Computed properties of Ba2CaB2O6 (R-3m)

Ba2CaB2O6 was derived from Ba2MgB2O6 (R-3m) by replacing Mg by Ca.

We optimised the atoms and lattice with plane-wave r2SCAN in VASP, keeping the symmetry. We then ran G0W0@PBE (VASP) on the result. For comparison we relaxed it with PBEsol (Quantum ESPRESSO).

Computing times, on virtual CPUs of a shared Intel Xeon server
Method | k-points | One run
r2SCAN (VASP) | 6×6×6 | not given
r2SCAN (GPAW) | 6×6×6 | 10 min on 8 CPUs
PBEsol (Quantum ESPRESSO) | 6×6×6 | not given
TPSS (Quantum ESPRESSO) | 6×6×6 | not given
HSE06@PBE (GPAW) | 4×4×4 | 11 min on 4 CPUs
G0W0@PBE (VASP) | 3×3×3 | not given
One run is the wall time to compute the 11-atom cell from scratch, at fixed geometry with those k-points, plus any analysis of its bands, orbitals and charges, which differs between methods.

The G0W0@PBE gap is rough, as its k-mesh is coarse.

Property | Method and value
Band gap (eV) | r2SCAN gives 4.99, G0W0@PBE gives 6.22, PBEsol gives 4.31
Formation energy (eV/atom) | PBEsol gives −2.933
Volume per atom (Å³) | r2SCAN gives 13.87, PBEsol gives 13.63
Bulk modulus (GPa) | PBEsol gives 88
Harmonic-mean electron mass (m_e) | PBEsol gives 0.499
Harmonic-mean hole mass (m_e) | r2SCAN gives 1.61, PBEsol gives 1.49

In r2SCAN the gap is direct; the valence edge is mainly O p; the conduction edge is mainly O s and Ba s.

A sample of this composition has been made, with a cell that fits C2/m (Akella et al., 1995).

At 0 K, PBEsol finds no imaginary vibration at the zone centre, though local-orbital WC in the program SIESTA finds it unstable against strain.

data_Ba2CaB2O6
_symmetry_space_group_name_H-M 'R-3m'
_symmetry_Int_Tables_number 166
_cell_length_a 5.501
_cell_length_b 5.501
_cell_length_c 17.463
_cell_angle_alpha 90
_cell_angle_beta 90
_cell_angle_gamma 120
loop_
_atom_site_label
_atom_site_fract_x
_atom_site_fract_y
_atom_site_fract_z
B1 0 0 0.4178
O1 0.1878 0.3757 0.0839
Ca1 0 0 0
Ba1 0 0 0.2193

Ca has 6 O at 2.31 Å; B has 3 O at 1.39 Å.